Relaxed structures: Mg2ZrTi

The outermost plane of Mg on both faces of a (110) film of Mg2ZrTi was replaced by Li, Zn or Ag. The film has 16 atoms in its cell. They relaxed, at the in-plane lattice that an earlier step gave it.

A (110) film of Mg2ZrTi, about 8 Å thick, relaxed in PBEsol:
16
Lattice="9.4441 0 0 0 4.1932 0 0 0 19.2833" pbc="T T F"
Mg 6.957 0 6.337
Mg 0.119 2.097 6.426
Zr 4.362 2.097 6.497
Ti 2.307 0 6.905
Zr 4.544 0 8.534
Mg 6.964 2.097 8.502
Mg 9.369 0 8.572
Ti 2.389 2.097 8.662
Ti 2.389 0 10.621
Zr 4.544 2.097 10.749
Mg 9.369 2.097 10.711
Mg 6.964 0 10.781
Ti 2.307 2.097 12.379
Zr 4.362 0 12.786
Mg 0.119 0 12.857
Mg 6.957 2.097 12.947

A (110) film of Mg2ZrTi, about 8 Å thick, with Li for the outermost Mg, spin-polarized, relaxed in PBEsol:
16
Lattice="9.4441 0 0 0 4.1932 0 0 0 19.6092" pbc="T T F"
Li 6.961 0 6.499
Li 0.183 2.097 6.558
Zr 4.284 2.097 6.675
Ti 2.339 0 7.095
Mg 6.981 2.097 8.597
Zr 4.538 0 8.735
Mg 9.337 0 8.697
Ti 2.388 2.097 8.869
Ti 2.388 0 10.74
Zr 4.538 2.097 10.874
Mg 9.337 2.097 10.912
Mg 6.981 0 11.012
Ti 2.339 2.097 12.514
Zr 4.284 0 12.934
Li 0.183 0 13.051
Li 6.961 2.097 13.11

A (110) film of Mg2ZrTi, about 8 Å thick, with Zn for the outermost Mg, relaxed in PBEsol:
16
Lattice="9.4441 0 0 0 4.1932 0 0 0 19.6092" pbc="T T F"
Zr 4.459 2.097 6.71
Zn 6.752 0 6.934
Ti 2.267 0 7.025
Zn 0.283 2.097 7.063
Zr 4.528 0 8.708
Mg 9.323 0 8.72
Mg 7.021 2.097 8.664
Ti 2.379 2.097 8.782
Ti 2.379 0 10.827
Mg 7.021 0 10.945
Zr 4.528 2.097 10.902
Mg 9.323 2.097 10.889
Zn 0.283 0 12.546
Ti 2.267 2.097 12.584
Zn 6.752 2.097 12.675
Zr 4.459 0 12.899

A (110) film of Mg2ZrTi, about 8 Å thick, with Ag for the outermost Mg, spin-polarized, relaxed in PBEsol:
16
Lattice="9.4441 0 0 0 4.1932 0 0 0 19.6092" pbc="T T F"
Zr 4.434 2.097 6.682
Ag 6.945 0 6.902
Ti 2.281 0 6.985
Ag 0.105 2.097 7.011
Mg 7.001 2.097 8.617
Zr 4.5 0 8.72
Mg 9.352 0 8.721
Ti 2.394 2.097 8.795
Ti 2.394 0 10.814
Zr 4.5 2.097 10.89
Mg 9.352 2.097 10.888
Mg 7.001 0 10.992
Ag 0.105 0 12.598
Ti 2.281 2.097 12.624
Ag 6.945 2.097 12.708
Zr 4.434 0 12.927
